Relaxed structures: Sr2CaMg3

In Sr2CaMg3, every Mg atom was replaced by Al, Zn or Ag. Each began in the structure of Sr2CaMg3, and the atoms and the lattice relaxed within its symmetry.

Sr2CaMg3 (P4/mmm), relaxed in revTPSS (VASP):
{"group": "P4/mmm", "cell": {"a": 4.089, "c": 12.312}, "sites": [["Ca", "1a", 0, 0, 0], ["Mg", "1d", 0.5, 0.5, 0.5], ["Mg", "2h", 0.5, 0.5, 0.1508], ["Sr", "2g", 0, 0, 0.3279]]}

Sr2CaMg3 (P4/mmm), relaxed in BLYP (SIESTA):
{"group": "P4/mmm", "cell": {"a": 4.164, "c": 12.383}, "sites": [["Ca", "1a", 0, 0, 0], ["Mg", "1d", 0.5, 0.5, 0.5], ["Mg", "2h", 0.5, 0.5, 0.1478], ["Sr", "2g", 0, 0, 0.3269]]}

Sr2CaAl3 (P4/mmm), unstable to distortion according to a learned potential, relaxed in PBEsol (our DFT code):
{"group": "P4/mmm", "cell": {"a": 3.8, "c": 11.539}, "sites": [["Al", "1d", 0.5, 0.5, 0.5], ["Al", "2h", 0.5, 0.5, 0.1402], ["Ca", "1a", 0, 0, 0], ["Sr", "2g", 0, 0, 0.3232]]}

Sr2CaAl3 (P4/mmm), unstable to distortion according to a learned potential, relaxed in revTPSS (VASP):
{"group": "P4/mmm", "cell": {"a": 3.822, "c": 11.656}, "sites": [["Al", "1d", 0.5, 0.5, 0.5], ["Al", "2h", 0.5, 0.5, 0.1384], ["Ca", "1a", 0, 0, 0], ["Sr", "2g", 0, 0, 0.3223]]}

Sr2CaAl3 (P4/mmm), unstable to distortion according to a learned potential, relaxed in BLYP (SIESTA):
{"group": "P4/mmm", "cell": {"a": 3.971, "c": 11.856}, "sites": [["Al", "1d", 0.5, 0.5, 0.5], ["Al", "2h", 0.5, 0.5, 0.1373], ["Ca", "1a", 0, 0, 0], ["Sr", "2g", 0, 0, 0.323]]}

Sr2CaZn3 (P4/mmm), relaxed in PBEsol (our DFT code):
{"group": "P4/mmm", "cell": {"a": 3.757, "c": 11.222}, "sites": [["Ca", "1a", 0, 0, 0], ["Sr", "2g", 0, 0, 0.3273], ["Zn", "1d", 0.5, 0.5, 0.5], ["Zn", "2h", 0.5, 0.5, 0.1472]]}

Sr2CaZn3 (P4/mmm), relaxed in revTPSS (VASP):
{"group": "P4/mmm", "cell": {"a": 3.728, "c": 11.143}, "sites": [["Ca", "1a", 0, 0, 0], ["Sr", "2g", 0, 0, 0.3273], ["Zn", "1d", 0.5, 0.5, 0.5], ["Zn", "2h", 0.5, 0.5, 0.1472]]}

Sr2CaZn3 (P4/mmm), relaxed in BLYP (SIESTA):
{"group": "P4/mmm", "cell": {"a": 3.845, "c": 11.511}, "sites": [["Ca", "1a", 0, 0, 0], ["Sr", "2g", 0, 0, 0.3275], ["Zn", "1d", 0.5, 0.5, 0.5], ["Zn", "2h", 0.5, 0.5, 0.1513]]}

Sr2CaAg3 (P4/mmm), relaxed in PBEsol (our DFT code):
{"group": "P4/mmm", "cell": {"a": 3.791, "c": 11.237}, "sites": [["Ag", "1d", 0.5, 0.5, 0.5], ["Ag", "2h", 0.5, 0.5, 0.1433], ["Ca", "1a", 0, 0, 0], ["Sr", "2g", 0, 0, 0.3274]]}

Sr2CaAg3 (P4/mmm), relaxed in revTPSS (VASP):
{"group": "P4/mmm", "cell": {"a": 3.825, "c": 11.343}, "sites": [["Ag", "1d", 0.5, 0.5, 0.5], ["Ag", "2h", 0.5, 0.5, 0.1422], ["Ca", "1a", 0, 0, 0], ["Sr", "2g", 0, 0, 0.3272]]}

Sr2CaAg3 (P4/mmm), relaxed in BLYP (SIESTA):
{"group": "P4/mmm", "cell": {"a": 3.894, "c": 11.761}, "sites": [["Ag", "1d", 0.5, 0.5, 0.5], ["Ag", "2h", 0.5, 0.5, 0.1462], ["Ca", "1a", 0, 0, 0], ["Sr", "2g", 0, 0, 0.3277]]}

Sr2CaAl3 (P4/mmm), held on the lattice of Sr2CaMg3, relaxed in r2SCAN (our DFT code):
{"group": "P4/mmm", "cell": {"a": 4.116, "c": 12.422}, "sites": [["Al", "1d", 0.5, 0.5, 0.5], ["Al", "2h", 0.5, 0.5, 0.1257], ["Ca", "1a", 0, 0, 0], ["Sr", "2g", 0, 0, 0.3192]]}

Sr2CaAl3 (P4/mmm), held on the lattice of Sr2CaMg3, relaxed in PBEsol (our DFT code):
{"group": "P4/mmm", "cell": {"a": 4.061, "c": 12.206}, "sites": [["Al", "1d", 0.5, 0.5, 0.5], ["Al", "2h", 0.5, 0.5, 0.1301], ["Ca", "1a", 0, 0, 0], ["Sr", "2g", 0, 0, 0.3207]]}

Sr2CaAl3 (P4/mmm), held on the lattice of Sr2CaMg3, relaxed in revTPSS (VASP):
{"group": "P4/mmm", "cell": {"a": 4.089, "c": 12.312}, "sites": [["Al", "1d", 0.5, 0.5, 0.5], ["Al", "2h", 0.5, 0.5, 0.1281], ["Ca", "1a", 0, 0, 0], ["Sr", "2g", 0, 0, 0.3197]]}

Sr2CaAl3 (P4/mmm), held on the lattice of Sr2CaMg3, relaxed in BLYP (SIESTA):
{"group": "P4/mmm", "cell": {"a": 4.164, "c": 12.383}, "sites": [["Al", "1d", 0.5, 0.5, 0.5], ["Al", "2h", 0.5, 0.5, 0.1328], ["Ca", "1a", 0, 0, 0], ["Sr", "2g", 0, 0, 0.3222]]}
